Relaxed structures: ScHf5

Hydrostatic pressure was applied to ScHf5. The atoms and the lattice relaxed at each pressure.

ScHf5 (P-62m), relaxed in PBE (VASP):
{"group": "P-62m", "cell": {"a": 5.567, "c": 5.048}, "sites": [["Hf", "2d", "1/3", "2/3", 0.5], ["Hf", "3f", 0, 0.6607, 0], ["Sc", "1b", 0, 0, 0.5]]}

ScHf5 (P-62m), at 1 GPa, relaxed in PBE (VASP):
{"group": "P-62m", "cell": {"a": 5.548, "c": 5.032}, "sites": [["Hf", "2d", "1/3", "2/3", 0.5], ["Hf", "3f", 0, 0.6609, 0], ["Sc", "1b", 0, 0, 0.5]]}

ScHf5 (P-62m), at 2 GPa, relaxed in PBE (VASP):
{"group": "P-62m", "cell": {"a": 5.53, "c": 5.016}, "sites": [["Hf", "2d", "1/3", "2/3", 0.5], ["Hf", "3f", 0, 0.6611, 0], ["Sc", "1b", 0, 0, 0.5]]}

ScHf5 (P-62m), at 3 GPa, relaxed in PBE (VASP):
{"group": "P-62m", "cell": {"a": 5.513, "c": 5.001}, "sites": [["Hf", "2d", "1/3", "2/3", 0.5], ["Hf", "3f", 0, 0.6613, 0], ["Sc", "1b", 0, 0, 0.5]]}

ScHf5 (P-62m), at 4 GPa, relaxed in PBE (VASP):
{"group": "P-62m", "cell": {"a": 5.496, "c": 4.986}, "sites": [["Hf", "2d", "1/3", "2/3", 0.5], ["Hf", "3f", 0, 0.6615, 0], ["Sc", "1b", 0, 0, 0.5]]}
